Relaxed structures: CaNiC

In CaNiC, a fraction x of the Ca atoms was replaced by Sr. Every composition used one cell of 12 atoms with 4 of these sites, and the atoms and the lattice relaxed.

CaNiC (P42/mmc), relaxed in r2SCAN (our DFT code):
{"group": "P4_2/mmc", "cell": {"a": 3.578, "c": 7.37}, "sites": [["C", "2c", 0, 0.5, 0], ["Ca", "2e", 0, 0, 0.25], ["Ni", "2b", 0.5, 0.5, 0]]}

CaNiC (P42/mmc), relaxed in PBEsol (our DFT code):
{"group": "P4_2/mmc", "cell": {"a": 3.57, "c": 7.246}, "sites": [["C", "2c", 0, 0.5, 0], ["Ca", "2e", 0, 0, 0.25], ["Ni", "2b", 0.5, 0.5, 0]]}

CaNiC (P42/mmc), relaxed in vdW-DF-cx (VASP):
{"group": "P4_2/mmc", "cell": {"a": 3.587, "c": 7.247}, "sites": [["C", "2c", 0, 0.5, 0], ["Ca", "2e", 0, 0, 0.25], ["Ni", "2b", 0.5, 0.5, 0]]}

CaNiC (P42/mmc), relaxed in HSE06 (our DFT code):
{"group": "P4_2/mmc", "cell": {"a": 3.576, "c": 7.409}, "sites": [["C", "2c", 0, 0.5, 0], ["Ca", "2e", 0, 0, 0.25], ["Ni", "2b", 0.5, 0.5, 0]]}

CaNiC (P42/mmc), relaxed in BLYP (SIESTA):
{"group": "P4_2/mmc", "cell": {"a": 3.648, "c": 7.41}, "sites": [["C", "2c", 0, 0.5, 0], ["Ca", "2e", 0, 0, 0.25], ["Ni", "2b", 0.5, 0.5, 0]]}

SrCa3Ni4C4 (I-42m), relaxed in PBEsol (our DFT code):
{"group": "I-42m", "cell": {"a": 5.064, "c": 14.872}, "sites": [["C", "8i", 0.2436, 0.2436, 0.3713], ["Ca", "2b", 0, 0, 0.5], ["Ca", "4e", 0, 0, 0.249], ["Ni", "8h", 0, 0.5, 0.1298], ["Sr", "2a", 0, 0, 0]]}

SrCa3Ni4C4 (I-42m), relaxed in HSE06 (our DFT code):
{"group": "I-42m", "cell": {"a": 5.075, "c": 15.179}, "sites": [["C", "8i", 0.2442, 0.2442, 0.3717], ["Ca", "2b", 0, 0, 0.5], ["Ca", "4e", 0, 0, 0.2493], ["Ni", "8h", 0, 0.5, 0.1291], ["Sr", "2a", 0, 0, 0]]}

SrCaNi2C2 (Fmmm), relaxed in PBEsol (our DFT code):
{"group": "Fmmm", "cell": {"a": 7.179, "b": 7.186, "c": 15.265}, "sites": [["C", "8d", 0.25, 0, 0.25], ["C", "8h", 0, 0.2369, 0], ["Ca", "8i", 0, 0, 0.1259], ["Ni", "8e", 0.25, 0.25, 0], ["Ni", "8f", 0.25, 0.25, 0.25], ["Sr", "8i", 0, 0, 0.3761]]}

SrCaNi2C2 (Fmmm), relaxed in vdW-DF-cx (VASP):
{"group": "Fmmm", "cell": {"a": 7.215, "b": 7.223, "c": 15.276}, "sites": [["C", "8d", 0.25, 0, 0.25], ["C", "8h", 0, 0.2359, 0.5], ["Ca", "8i", 0, 0, 0.3738], ["Ni", "8e", 0.25, 0.25, 0], ["Ni", "8f", 0.25, 0.25, 0.25], ["Sr", "8i", 0, 0, 0.1237]]}

SrCaNi2C2 (Fmmm), relaxed in HSE06 (our DFT code):
{"group": "Fmmm", "cell": {"a": 7.201, "b": 7.206, "c": 15.547}, "sites": [["C", "8d", 0.25, 0, 0.25], ["C", "8h", 0, 0.2381, 0.5], ["Ca", "8i", 0, 0, 0.3744], ["Ni", "8e", 0.25, 0.25, 0], ["Ni", "8f", 0.25, 0.25, 0.25], ["Sr", "8i", 0, 0, 0.1243]]}

SrCaNi2C2 (Fmmm), relaxed in BLYP (SIESTA):
{"group": "Fmmm", "cell": {"a": 7.339, "b": 7.344, "c": 15.615}, "sites": [["C", "8d", 0.25, 0, 0.25], ["C", "8h", 0, 0.2363, 0], ["Ca", "8i", 0, 0, 0.1262], ["Ni", "8e", 0.25, 0.25, 0], ["Ni", "8f", 0.25, 0.25, 0.25], ["Sr", "8i", 0, 0, 0.3762]]}

Sr3CaNi4C4 (I-42m), relaxed in PBEsol (our DFT code):
{"group": "I-42m", "cell": {"a": 5.095, "c": 15.607}, "sites": [["C", "8i", 0.2432, 0.2432, 0.6217], ["Ca", "2b", 0, 0, 0.5], ["Ni", "8h", 0, 0.5, 0.1212], ["Sr", "2a", 0, 0, 0], ["Sr", "4e", 0, 0, 0.249]]}

Sr3CaNi4C4 (I-42m), relaxed in HSE06 (our DFT code):
{"group": "I-42m", "cell": {"a": 5.111, "c": 15.884}, "sites": [["C", "8i", 0.244, 0.244, 0.6218], ["Ca", "2b", 0, 0, 0.5], ["Ni", "8h", 0, 0.5, 0.1216], ["Sr", "2a", 0, 0, 0], ["Sr", "4e", 0, 0, 0.2494]]}

SrNiC (P42/mmc), relaxed in r2SCAN (our DFT code):
{"group": "P4_2/mmc", "cell": {"a": 3.629, "c": 8.119}, "sites": [["C", "2c", 0, 0.5, 0], ["Ni", "2b", 0.5, 0.5, 0], ["Sr", "2e", 0, 0, 0.25]]}

SrNiC (P42/mmc), relaxed in PBEsol (our DFT code):
{"group": "P4_2/mmc", "cell": {"a": 3.614, "c": 7.985}, "sites": [["C", "2c", 0, 0.5, 0], ["Ni", "2b", 0.5, 0.5, 0], ["Sr", "2e", 0, 0, 0.25]]}

SrNiC (P42/mmc), relaxed in vdW-DF-cx (VASP):
{"group": "P4_2/mmc", "cell": {"a": 3.633, "c": 7.991}, "sites": [["C", "2c", 0, 0.5, 0], ["Ni", "2b", 0.5, 0.5, 0], ["Sr", "2e", 0, 0, 0.25]]}

SrNiC (P42/mmc), relaxed in HSE06 (our DFT code):
{"group": "P4_2/mmc", "cell": {"a": 3.627, "c": 8.113}, "sites": [["C", "2c", 0, 0.5, 0], ["Ni", "2b", 0.5, 0.5, 0], ["Sr", "2e", 0, 0, 0.25]]}
